Relaxed structures: CdZn5Te6

One point defect at a time was put into CdZn5Te6: Te vacancy (site 1 of 6); Te vacancy (site 3 of 6); Te vacancy (site 5 of 6). The perfect cell has 24 atoms. Its lattice was held, and the atoms relaxed.

CdZn5Te6 (P1), relaxed in r2SCAN:
24
Lattice="0 8.7402 0 2.5247 4.3701 -7.1517 -11.3747 -2.185 -0.0047" pbc="T T T"
Te -4.075 4.37 -6.813
Te -4.075 8.74 -6.813
Zn 0.381 6.555 -6.555
Zn 0.381 10.926 -6.555
Te -8.514 4.37 -5.586
Te -8.514 8.74 -5.586
Zn -3.772 2.185 -5.332
Zn -3.772 6.555 -5.332
Te -1.281 2.185 -4.467
Te -1.281 6.555 -4.467
Zn -8.004 2.185 -4.18
Zn -8.004 6.555 -4.18
Te -5.486 2.185 -3.283
Te -5.486 6.555 -3.283
Zn -0.881 4.37 -3.01
Zn -0.881 8.74 -3.01
Te -9.747 2.185 -2.221
Te -9.747 6.556 -2.221
Zn -5.019 4.371 -1.806
Zn -5.019 8.741 -1.806
Te -2.512 4.37 -0.901
Te -2.512 8.74 -0.901
Cd -9.246 0.001 -0.574
Cd -9.246 4.371 -0.574

CdZn5Te6 (P1), relaxed in PBEsol:
24
Lattice="0 8.6709 0 2.5046 4.3354 -7.0902 -11.2791 -2.1677 -0.003" pbc="T T T"
Te -4.042 4.335 -6.754
Te -4.042 8.67 -6.754
Zn 0.378 6.503 -6.499
Zn 0.378 10.839 -6.499
Te -8.441 4.335 -5.537
Te -8.441 8.671 -5.537
Zn -3.743 2.167 -5.286
Zn -3.743 6.503 -5.286
Te -1.269 2.167 -4.428
Te -1.269 6.502 -4.428
Zn -7.932 2.168 -4.143
Zn -7.932 6.503 -4.143
Te -5.438 2.168 -3.253
Te -5.438 6.503 -3.253
Zn -0.873 4.335 -2.983
Zn -0.873 8.67 -2.983
Te -9.663 2.168 -2.198
Te -9.663 6.504 -2.198
Zn -4.977 4.336 -1.791
Zn -4.977 8.671 -1.791
Te -2.491 4.335 -0.893
Te -2.491 8.671 -0.893
Cd -9.169 0.001 -0.567
Cd -9.169 4.336 -0.567

A neutral Te vacancy (site 1 of 6) in CdZn5Te6 (P1), 24-atom cell, relaxed in r2SCAN:
23
Lattice="0 8.7402 0 2.5247 4.3701 -7.1517 -11.3747 -2.185 -0.0047" pbc="T T T"
Te -3.814 8.736 -7.096
Te -4.051 4.375 -6.848
Zn 0.465 6.079 -6.109
Zn 0.496 11.393 -6.125
Te -8.375 8.751 -5.655
Te -8.43 4.362 -5.58
Zn -3.74 6.659 -5.476
Zn -3.765 10.822 -5.481
Te -1.349 2.211 -4.361
Te -1.354 6.528 -4.336
Zn -8.003 6.583 -4.175
Zn -8.032 2.159 -4.063
Te -5.448 2.155 -3.391
Te -5.442 6.577 -3.41
Zn -0.79 8.746 -2.986
Zn -2.13 4.366 -2.732
Te -9.981 2.189 -2.308
Te -9.687 6.565 -2.188
Zn -4.492 4.364 -2.05
Zn -5.091 8.734 -1.888
Te -2.534 0.002 -0.898
Cd -9.205 0.125 -0.666
Cd -9.048 4.251 -0.734

A neutral Te vacancy (site 1 of 6) in CdZn5Te6 (P1), 24-atom cell, relaxed in PBEsol:
23
Lattice="0 8.6709 0 2.5046 4.3354 -7.0902 -11.2791 -2.1677 -0.003" pbc="T T T"
Te -3.79 8.663 -7.054
Te -4.026 4.345 -6.792
Zn 0.469 6.034 -6.066
Zn 0.5 11.299 -6.079
Te -8.284 8.686 -5.593
Te -8.342 4.328 -5.522
Zn -3.705 6.609 -5.432
Zn -3.75 10.734 -5.442
Te -1.347 2.199 -4.329
Te -1.34 6.466 -4.296
Zn -7.924 6.529 -4.126
Zn -7.985 2.148 -4.014
Te -5.406 2.147 -3.353
Te -5.379 6.517 -3.37
Zn -0.781 8.678 -2.975
Zn -2.053 4.326 -2.675
Te -9.972 2.17 -2.298
Te -9.603 6.514 -2.158
Zn -4.433 4.327 -2.027
Zn -5.04 8.667 -1.868
Te -2.509 8.673 -0.905
Cd -9.137 0.137 -0.665
Cd -8.99 4.203 -0.733

A neutral Te vacancy (site 3 of 6) in CdZn5Te6 (P1), 24-atom cell, relaxed in r2SCAN:
23
Lattice="0 8.7402 0 2.5247 4.3701 -7.1517 -11.3747 -2.185 -0.0047" pbc="T T T"
Te -4.165 4.335 -6.673
Te -4.15 8.777 -6.7
Zn 0.391 6.58 -6.546
Zn 0.376 10.899 -6.431
Te -8.462 4.399 -5.707
Te -8.456 8.7 -5.69
Zn -3.691 6.563 -5.303
Zn -5.09 2.182 -5.133
Zn -7.46 2.181 -4.479
Te -1.459 2.182 -4.527
Te -1.223 6.569 -4.451
Zn -8.095 6.546 -4.229
Te -5.506 6.556 -3.27
Zn -0.697 4.279 -3.172
Zn -0.836 8.837 -3.085
Te -9.464 2.184 -2.571
Te -9.733 6.56 -2.206
Zn -4.885 4.845 -1.37
Zn -4.929 8.256 -1.351
Te -2.376 4.38 -0.939
Te -2.438 8.732 -0.877
Cd -9.232 0.151 -0.731
Cd -9.246 4.223 -0.732

A neutral Te vacancy (site 3 of 6) in CdZn5Te6 (P1), 24-atom cell, relaxed in PBEsol:
23
Lattice="0 8.6709 0 2.5046 4.3354 -7.0902 -11.2791 -2.1677 -0.003" pbc="T T T"
Te -4.129 4.29 -6.609
Te -4.125 8.713 -6.648
Zn 0.394 6.526 -6.481
Zn 0.354 10.82 -6.37
Te -8.376 4.357 -5.648
Te -8.389 8.638 -5.634
Zn -3.661 6.513 -5.27
Zn -4.996 2.157 -5.063
Te -1.509 2.165 -4.5
Zn -7.373 2.159 -4.435
Te -1.213 6.517 -4.406
Zn -8.019 6.495 -4.184
Te -5.459 6.505 -3.257
Zn -0.706 4.236 -3.141
Zn -0.836 8.775 -3.062
Te -9.388 2.164 -2.567
Te -9.657 6.514 -2.18
Zn -4.839 4.806 -1.367
Zn -4.884 8.192 -1.348
Te -2.338 4.349 -0.921
Te -2.404 8.662 -0.865
Cd -9.148 0.159 -0.723
Cd -9.183 4.185 -0.731

A neutral Te vacancy (site 5 of 6) in CdZn5Te6 (P1), 24-atom cell, relaxed in r2SCAN:
23
Lattice="0 8.7402 0 2.5247 4.3701 -7.1517 -11.3747 -2.185 -0.0047" pbc="T T T"
Te -4.194 8.769 -6.868
Zn 0.444 6.594 -6.567
Zn 0.318 10.921 -6.516
Zn -4.12 2.542 -5.693
Te -8.439 4.305 -5.637
Te -8.57 8.743 -5.608
Zn -3.67 6.997 -5.059
Te -1.52 2.273 -4.594
Te -1.195 6.543 -4.426
Zn -8.19 6.514 -4.227
Zn -8.2 2.181 -4.08
Te -5.58 2.229 -3.335
Te -5.558 6.514 -3.295
Zn -0.88 8.866 -3.062
Zn -0.79 4.256 -2.963
Zn -4.758 8.779 -2.239
Te -9.759 6.641 -2.139
Te -9.707 1.812 -1.995
Zn -5.013 4.313 -1.759
Te -2.53 0.022 -0.908
Te -2.518 4.379 -0.906
Cd -9.421 4.251 -0.741
Cd -8.387 -0.452 -0.027

A neutral Te vacancy (site 5 of 6) in CdZn5Te6 (P1), 24-atom cell, relaxed in PBEsol:
23
Lattice="0 8.6709 0 2.5046 4.3354 -7.0902 -11.2791 -2.1677 -0.003" pbc="T T T"
Te -4.163 8.716 -6.807
Zn 0.44 6.54 -6.511
Zn 0.316 10.836 -6.459
Zn -4.079 2.529 -5.644
Te -8.357 4.267 -5.598
Te -8.492 8.676 -5.561
Zn -3.639 6.933 -5.019
Te -1.517 2.255 -4.556
Te -1.171 6.487 -4.378
Zn -8.116 6.461 -4.191
Zn -8.127 2.163 -4.04
Te -5.531 2.219 -3.32
Te -5.523 6.455 -3.269
Zn -0.88 8.797 -3.036
Zn -0.779 4.217 -2.932
Zn -4.732 8.707 -2.213
Te -9.675 6.598 -2.112
Te -9.615 1.772 -1.956
Zn -4.977 4.282 -1.746
Te -2.507 0.02 -0.897
Te -2.497 4.346 -0.898
Cd -9.339 4.215 -0.739
Cd -8.319 -0.436 -0.033
